Crystal record: AlB3Sb2As2 (Pm)

AlB3Sb2As2 was built from BP (F-43m) by making a 2 + 2 superlattice of P and As (111) planes, then replacing P by Sb, then replacing 25% of the B by Al in an ordered pattern.

Structure relaxed by r2SCAN in the program VASP. Relaxed separately: PBEsol (VASP) and the machine-learned potential MACE-MPA-0.

Computing times, on virtual CPUs of a shared Intel Xeon server
Method | k-points | One run
r2SCAN (VASP) | 9×5×3 | 4.1 min on 6 CPUs
PBEsol (VASP) | 9×5×3 | 4.2 min on 2 CPUs
MACE-MPA-0 | n/a | under 1 s on 1 CPU
One run is the wall time to compute the 16-atom cell from scratch, at fixed geometry with those k-points, plus any analysis of its bands, orbitals and charges, which differs between methods.

Monoclinic, Pm (No. 6), with a = 6.518 Å, b = 3.704 Å, c = 12.464 Å, β = 99.8°
B 1a (0.993, 0, 0.9826), 1b (0.496, 1/2, 0.9823), 1b (0.747, 1/2, 0.7516), 1b (0.010, 1/2, 0.5145), 1a (0.500, 0, 0.5146), 1b (0.250, 1/2, 0.2521)
Al 1a (0.250, 0, 0.7526), 1a (0.747, 0, 0.2445)
As 1a (0.915, 0, 0.8104), 1b (0.464, 1/2, 0.8138), 1a (0.188, 0, 0.5611), 1b (0.687, 1/2, 0.5728)
Sb 1b (0.967, 1/2, 0.3308), 1a (0.423, 0, 0.3241), 1a (0.681, 0, 0.0395), 1b (0.184, 1/2, 0.0527)

At 0 K, MACE-MPA-0 finds no imaginary vibration in a supercell of 64 atoms. In r2SCAN it is unstable against its elements.

Formation energy (eV/atom): r2SCAN gives 0.233, PBEsol gives 0.310, MACE-MPA-0 gives 0.266
Volume per atom (Å³): r2SCAN gives 18.53, PBEsol gives 18.30, MACE-MPA-0 gives 18.53
Bulk modulus (GPa): MACE-MPA-0 gives 87

It has no band gap in r2SCAN.